Relaxed structures: LiLaHfZrO6

In LiLaHfZrO6, every La atom was replaced by Sc, Y or Bi. Each began in the structure of LiLaHfZrO6, and the atoms and the lattice relaxed within its symmetry.

LiLaHfZrO6 (I-4), unstable to distortion according to a learned potential, relaxed in PBE (VASP):
{"group": "I-4", "cell": {"a": 5.694, "c": 8.292}, "sites": [["Hf", "2d", 0, 0.5, 0.75], ["La", "2b", 0, 0, 0.5], ["Li", "2a", 0, 0, 0], ["O", "4f", 0, 0.5, 0.501], ["O", "8g", 0.178, 0.1806, 0.74], ["Zr", "2c", 0, 0.5, 0.25]]}

LiLaHfZrO6 (I-4), unstable to distortion according to a learned potential, relaxed in RPBE (SIESTA):
{"group": "I-4", "cell": {"a": 5.745, "c": 8.34}, "sites": [["Hf", "2d", 0, 0.5, 0.75], ["La", "2b", 0, 0, 0.5], ["Li", "2a", 0, 0, 0], ["O", "4f", 0, 0.5, 0.5007], ["O", "8g", 0.1793, 0.1813, 0.742], ["Zr", "2c", 0, 0.5, 0.25]]}

LiScHfZrO6 (I-4), unstable to distortion according to a learned potential, relaxed in RPBE (SIESTA):
{"group": "I-4", "cell": {"a": 5.577, "c": 8.257}, "sites": [["Hf", "2d", 0, 0.5, 0.75], ["Li", "2a", 0, 0, 0], ["O", "4f", 0, 0.5, 0.5005], ["O", "8g", 0.1642, 0.1666, 0.7094], ["Sc", "2b", 0, 0, 0.5], ["Zr", "2c", 0, 0.5, 0.25]]}

LiYHfZrO6 (I-4), unstable to distortion according to a learned potential, relaxed in RPBE (SIESTA):
{"group": "I-4", "cell": {"a": 5.65, "c": 8.321}, "sites": [["Hf", "2d", 0, 0.5, 0.75], ["Li", "2a", 0, 0, 0], ["O", "4f", 0, 0.5, 0.5007], ["O", "8g", 0.1707, 0.8271, 0.7248], ["Y", "2b", 0, 0, 0.5], ["Zr", "2c", 0, 0.5, 0.25]]}

LiBiHfZrO6 (I-4), unstable to distortion according to a learned potential, relaxed in RPBE (SIESTA):
{"group": "I-4", "cell": {"a": 5.74, "c": 8.326}, "sites": [["Bi", "2b", 0, 0, 0.5], ["Hf", "2d", 0, 0.5, 0.75], ["Li", "2a", 0, 0, 0], ["O", "4f", 0, 0.5, 0.5007], ["O", "8g", 0.1765, 0.1786, 0.7413], ["Zr", "2c", 0, 0.5, 0.25]]}
